Computed properties of Cd4HgS4Se (Imm2)

The starting structure is that of CdS (F-43m), with 1/5 of the Cd replaced by Hg and 1/5 of the S replaced by Se in one ordered arrangement.

How was it computed?
Our DFT code relaxed the cell in HSE06, with our DFT code's soft PAW datasets, plane waves to 420 eV, Gaussian smearing of 0.02 eV. That geometry also served for r2SCAN+SOC (our DFT code). A copy was also relaxed with r2SCAN (our DFT code).

Computing times, on virtual CPUs of a shared AMD EPYC server
Method | k-points | One run
HSE06 (our DFT code) | 6×6×6 | 81 s on 8 CPUs
r2SCAN (our DFT code) | 6×6×6 | 2.2 min on 1 CPU
TM (VASP) | 6×6×6 | not given
r2SCAN+SOC (our DFT code) | 6×6×6 | 1.7 min on 4 CPUs
HISS (our DFT code) | 4×4×4 | 72 s on 4 CPUs
One run is the wall time to compute the 10-atom cell from scratch, at fixed geometry with those k-points, plus any analysis of its bands, orbitals and charges, which differs between methods. Semilocal runs correct the energies, forces and stresses of HISS (our DFT code) for a coarse k-mesh, and a single run's time leaves them out.

The formation energy's elemental references include the S8 molecule.

What does the calculation predict?
Method | Band gap (eV) | Formation energy (eV/atom) | Volume per atom (Å³) | Harmonic-mean electron mass (m_e)
HSE06 | 1.39 | −0.678 | 26.25 | n/a
r2SCAN | 0.88 | −0.697 | 26.18 | 0.110
r2SCAN+SOC | 0.85 | n/a | n/a | n/a

In HSE06 the gap is direct. Local-orbital optB88-vdW in the program CP2K disagrees on the band gap, giving 0.40 eV. PBEsol in our DFT code disagrees on the band gap, giving 0.42 eV.

What is known of its stability?
At 0 K, PBEsol in our DFT code finds no imaginary vibration at the zone centre.

Where are the atoms?
{"space_group": "Imm2 (No. 44)", "abc_angstrom": [4.207, 4.207, 29.671], "angles": [90, 90, 90], "sites": [["S", "2b", 0.5, 0, 0.2467], ["S", "2b", 0, 0.5, 0.149], ["S", "2b", 0.5, 0, 0.0513], ["S", "2b", 0.5, 0, 0.4537], ["Se", "2b", 0, 0.5, 0.3494], ["Cd", "2a", 0, 0, 0.0025], ["Cd", "2a", 0, 0, 0.7956], ["Cd", "2a", 0, 0, 0.1977], ["Cd", "2a", 0, 0, 0.6001], ["Hg", "2a", 0, 0, 0.4039]]}